Relaxed structures: SnGe5N8

In SnGe5N8, a fraction x of the Ge atoms was replaced by Si. Every composition used one cell of 14 atoms with 5 of these sites, and the atoms and the lattice relaxed.

SnSi2Ge3N8 (Pm), relaxed in r2SCAN (VASP):
{"group": "Pm", "cell": {"a": 7.971, "b": 3.074, "c": 8.063, "beta": 119.02}, "sites": [["Ge", "1a", 0.8381, 0, 0.2371], ["Ge", "1b", 0.1607, 0.5, 0.752], ["Ge", "1b", 0.5953, 0.5, 0.8236], ["N", "1a", 0.0162, 0, 0.6877], ["N", "1a", 0.295, 0, 0.3566], ["N", "1a", 0.6718, 0, 0.9732], ["N", "1a", 0.6864, 0, 0.3512], ["N", "1b", 0.3104, 0.5, 0.0047], ["N", "1b", 0.3318, 0.5, 0.6616], ["N", "1b", 0.7042, 0.5, 0.6615], ["N", "1b", 0.984, 0.5, 0.3044], ["Si", "1a", 0.77, 0, 0.5932], ["Si", "1b", 0.2335, 0.5, 0.4183], ["Sn", "1a", 0.4025, 0, 0.175]]}

SnSi3Ge2N8 (Pm), relaxed in r2SCAN (VASP):
{"group": "Pm", "cell": {"a": 7.86, "b": 3.042, "c": 8.005, "beta": 119.29}, "sites": [["Ge", "1a", 0.7724, 0, 0.5968], ["Ge", "1b", 0.2346, 0.5, 0.4237], ["N", "1a", 0.0376, 0, 0.679], ["N", "1a", 0.3179, 0, 0.3647], ["N", "1a", 0.668, 0, 0.9726], ["N", "1a", 0.6876, 0, 0.3361], ["N", "1b", 0.2745, 0.5, 0.9946], ["N", "1b", 0.3443, 0.5, 0.6868], ["N", "1b", 0.706, 0.5, 0.6857], ["N", "1b", 0.9626, 0.5, 0.2842], ["Si", "1a", 0.8306, 0, 0.2257], ["Si", "1b", 0.1675, 0.5, 0.7541], ["Si", "1b", 0.597, 0.5, 0.8328], ["Sn", "1a", 0.3993, 0, 0.1631]]}

SnSi4GeN8 (Pm), relaxed in r2SCAN (VASP):
{"group": "Pm", "cell": {"a": 7.822, "b": 3.01, "c": 7.945, "beta": 119.32}, "sites": [["Ge", "1b", 0.5964, 0.5, 0.8275], ["N", "1a", 0.0295, 0, 0.6882], ["N", "1a", 0.2937, 0, 0.3559], ["N", "1a", 0.6774, 0, 0.984], ["N", "1a", 0.693, 0, 0.3484], ["N", "1b", 0.2984, 0.5, 0.9951], ["N", "1b", 0.3265, 0.5, 0.665], ["N", "1b", 0.7088, 0.5, 0.665], ["N", "1b", 0.9705, 0.5, 0.2976], ["Si", "1a", 0.7777, 0, 0.5948], ["Si", "1a", 0.8353, 0, 0.2364], ["Si", "1b", 0.1639, 0.5, 0.7528], ["Si", "1b", 0.2266, 0.5, 0.4171], ["Sn", "1a", 0.4024, 0, 0.1723]]}
